Orthorhombic Ag2InF5 from first principles

Ag2InF5 was modelled from Ag2AlF5 (Immm) by replacing Al by In.

Method
Structure relaxed by r2SCAN in our DFT code. Also run on that structure: the hybrid HSE06 (VASP). Relaxed separately: PBEsol (our DFT code).

Computing times, on virtual CPUs of a shared AMD EPYC server
Method | k-points | One run
r2SCAN (our DFT code) | 7×7×7 | 57 s on 1 CPU
PBEsol (our DFT code) | 7×7×7 | 34 s on 1 CPU
r2SCAN+D3(BJ)-ATM (our DFT code) | 7×7×7 | 34 s on 1 CPU
CAM-B3LYP (our DFT code) | 4×4×4 | 80 s on 1 CPU
HSE06 (VASP) | 4×4×4 | not given
HSE06+BSE (VASP) | 7×7×7 | not given
One run is the wall time to compute the 8-atom cell from scratch, at fixed geometry with those k-points, plus any analysis of its bands, orbitals and charges, which differs between methods. The time of a method with +BSE in its name includes its semilocal bands and screening, but not the run whose gap it borrows.

A machine-learned potential finds that this structure, once disturbed, distorts and gains at least 8 meV per atom.

Structure
data_Ag2InF5
_symmetry_space_group_name_H-M 'Immm'
_symmetry_Int_Tables_number 71
_cell_length_a 4.132
_cell_length_b 5.647
_cell_length_c 10.181
_cell_angle_alpha 90
_cell_angle_beta 90
_cell_angle_gamma 90
loop_
_atom_site_label
_atom_site_fract_x
_atom_site_fract_y
_atom_site_fract_z
F1 0.5 0 0
F2 0 0.2576 0.1438
In1 0 0 0
Ag1 0 0 0.351

In has 6 F at 2.06 to 2.07 Å; Ag has 6 F at 2.48 to 2.56 Å.

Stability
At 0 K, r2SCAN finds no imaginary vibration at the zone centre, though PBEsol finds it unstable against strain.

Properties
Property | Method and value
Band gap (eV) | r2SCAN gives 1.36, HSE06 gives 2.80, PBEsol gives 0.71
Formation energy (eV/atom) | r2SCAN gives −1.979, PBEsol gives −1.664
Volume per atom (Å³) | r2SCAN gives 14.85, PBEsol gives 14.68
Mean static permittivity | r2SCAN gives 9.4
Harmonic-mean electron mass (m_e) | r2SCAN gives 0.488, PBEsol gives 0.461
Mean electronic permittivity | r2SCAN gives 2.82

In r2SCAN the valence edge is mainly Ag d and F p. CAM-B3LYP typically makes a semiconductor's gap 2.5 eV too wide. The hybrid CAM-B3LYP in our DFT code disagrees on the band gap, giving 5.99 eV. Excitons were added by the Bethe-Salpeter equation (HSE06+BSE, in VASP), on r2SCAN bands moved rigidly to the gap of HSE06. In tests, such excitons' binding energies lay 10 to 90% above those of published calculations. The ions are held still. In a polar crystal their screening weakens the real binding, at times severalfold if it is well under 1 eV. In HSE06+BSE, the lowest direct exciton's binding energy is 1.06 eV. The binding energy counts from the smallest direct gap, and that exciton is dark or weak.